Cs2OsO2F4 (C2/m)

The starting structure is a calculated one from the Alexandria database (agm004564930).

How was it computed?
The geometry is from r2SCAN (our DFT code, 500 eV cutoff) under symmetry constraints. Single-point runs followed with the hybrid HSE06 (Quantum ESPRESSO). Values from PBEsol (our DFT code) follow a separate relaxation.

Computing times, on virtual CPUs of a shared AMD EPYC server
Method | k-points | One run
r2SCAN (our DFT code) | 5×5×5 | 54 s on 1 CPU
PBEsol (our DFT code) | 5×5×5 | 31 s on 1 CPU
TPSS (VASP) | 5×5×5 | not given
OFR2 (VASP) | 5×5×5 | not given
DD-r2SCANH (VASP) | 3×3×3 | not given
HSE06 (Quantum ESPRESSO) | 3×3×3 | not given
One run is the wall time to compute the 9-atom cell from scratch, at fixed geometry with those k-points, plus any analysis of its bands, orbitals and charges, which differs between methods. One run of DD-r2SCANH (VASP) leaves out the run for its permittivity.

Spin-orbit coupling is left out of the properties listed below, though the crystal holds Os.

What does the calculation predict?
Property | Method and value
Band gap (eV) | r2SCAN gives 1.65, HSE06 gives 3.17, PBEsol gives 1.18
Formation energy (eV/atom) | r2SCAN gives −2.258, PBEsol gives −2.083
Volume per atom (Å³) | r2SCAN gives 18.82, PBEsol gives 18.58
Mean static permittivity | r2SCAN gives 7.4
Bulk modulus (GPa) | PBEsol gives 22
Mean electronic permittivity | r2SCAN gives 2.61

In r2SCAN the gap is direct; the valence edge is mainly Os d and F p; the conduction edge is mainly Os d and O p. The hybrid DD-r2SCANH in the program VASP disagrees on the band gap, giving 5.62 eV.

What is known of its stability?
At 0 K, r2SCAN finds no imaginary vibration at the zone centre.

Where are the atoms?
The crystal is monoclinic (C2/m). Its primitive cell in extended XYZ format, in Å:
9
Lattice="-0.0572 -3.1824 -5.3373 -0.0572 3.1824 -5.3373 4.9855 0 -0.0154" pbc="T T T"
O 1.059 0 -1.376
O 3.812 0 -9.314
F 3.88 -1.723 -6.196
F 0.991 1.723 -4.494
F 0.991 -1.723 -4.494
F 3.88 1.723 -6.196
Cs 3.455 0 -3.591
Cs 1.416 0 -7.099
Os 0 0 0

Os has 4 F at 1.98 and 2 O at 1.74 Å.